Computed properties of Nb4C2PS (P-6m2)

The starting structure is that of Nb2SC (P6_3/mmc), with 1/2 of the S replaced by P in one ordered arrangement.

How was it computed?
PBE: plane-wave DFT, gave the structure
PET-OMAD-S: machine-learned potential, relaxed for itself

Computing times, on virtual CPUs of a shared Intel Xeon (Granite Rapids) server
Method | k-points | One run
PBE | 13×13×3 | 42 s on 1 CPU
r2SCAN | 13×13×3 | 30 s on 1 CPU
PET-OMAD-S | n/a | under 1 s on 1 CPU
One run is the wall time to compute the 8-atom cell from scratch, at fixed geometry with those k-points, plus any analysis of its bands, orbitals and charges, which differs between methods.

The density of states is a broadened average over interpolated bands, and can be 20% or more from the value at the Fermi level itself. The formation energy's elemental references include diamond-cubic C, orthorhombic P and the S8 molecule.

Where are the atoms?
The crystal is hexagonal, P-6m2 (No. 187), with a = 3.303 Å, c = 11.637 Å. Its sites are C 2h (1/3, 2/3, 0.2500); P 1f (2/3, 1/3, 1/2); S 1a (0, 0, 0); Nb 2g (0, 0, 0.3504), 2i (2/3, 1/3, 0.1552).

What is known of its stability?
At 0 K, PBE finds no imaginary vibration at the zone centre.

What does the calculation predict?
Property | PBE | PET-OMAD-S
Formation energy (eV/atom) | −0.855 | −0.909
Volume per atom (Å³) | 13.74 | 13.37
Bulk modulus (GPa) | 207 | 203
Density of states at E_F (states/eV per atom) | 0.43 | n/a
Shear modulus (GPa) | 114 | 111
Highest phonon at Γ (cm⁻¹) | 615 | 613

It has no band gap in PBE, and the states at the Fermi level are mainly Nb d.